Relaxed structures: Sn2S3

Biaxial strain was applied to Sn2S3 in the (010) plane. Positive strain is tensile. The atoms and the rest of the lattice relaxed, so that the only stress is the imposed one.

Sn2S3 (Pnma), relaxed in rVV10:
{"group": "Pnma", "cell": {"a": 9.027, "b": 3.862, "c": 14.066}, "sites": [["S", "4c", 0.016, 0.25, 0.8919], ["S", "4c", 0.1593, 0.25, 0.4921], ["S", "4c", 0.2091, 0.75, 0.7138], ["Sn", "4c", 0.0106, 0.25, 0.67], ["Sn", "4c", 0.1678, 0.25, 0.0508]]}

Sn2S3 (Pnma), +1% biaxial strain in the (010) plane, relaxed in rVV10:
{"group": "Pnma", "cell": {"a": 9.117, "b": 3.843, "c": 14.206}, "sites": [["S", "4c", 0.0167, 0.25, 0.8926], ["S", "4c", 0.1608, 0.25, 0.4934], ["S", "4c", 0.212, 0.75, 0.713], ["Sn", "4c", 0.0154, 0.25, 0.6696], ["Sn", "4c", 0.1662, 0.25, 0.0508]]}

Sn2S3 (Pnma), +2% biaxial strain in the (010) plane, relaxed in rVV10:
{"group": "Pnma", "cell": {"a": 9.208, "b": 3.825, "c": 14.347}, "sites": [["S", "4c", 0.0175, 0.25, 0.8933], ["S", "4c", 0.1626, 0.25, 0.4947], ["S", "4c", 0.215, 0.75, 0.7122], ["Sn", "4c", 0.0204, 0.25, 0.6692], ["Sn", "4c", 0.1646, 0.25, 0.0509]]}

Sn2S3 (Pnma), +3% biaxial strain in the (010) plane, relaxed in rVV10:
{"group": "Pnma", "cell": {"a": 9.298, "b": 3.81, "c": 14.488}, "sites": [["S", "4c", 0.0183, 0.25, 0.894], ["S", "4c", 0.1646, 0.25, 0.4958], ["S", "4c", 0.218, 0.75, 0.7112], ["Sn", "4c", 0.0254, 0.25, 0.6686], ["Sn", "4c", 0.1628, 0.25, 0.051]]}

Sn2S3 (Pnma), +3% biaxial strain in the (010) plane, other dimensions held, relaxed in rVV10:
{"group": "Pnma", "cell": {"a": 9.298, "b": 3.863, "c": 14.488}, "sites": [["S", "4c", 0.0173, 0.25, 0.8943], ["S", "4c", 0.1651, 0.25, 0.4952], ["S", "4c", 0.2169, 0.75, 0.7096], ["Sn", "4c", 0.0258, 0.25, 0.667], ["Sn", "4c", 0.1628, 0.25, 0.05]]}
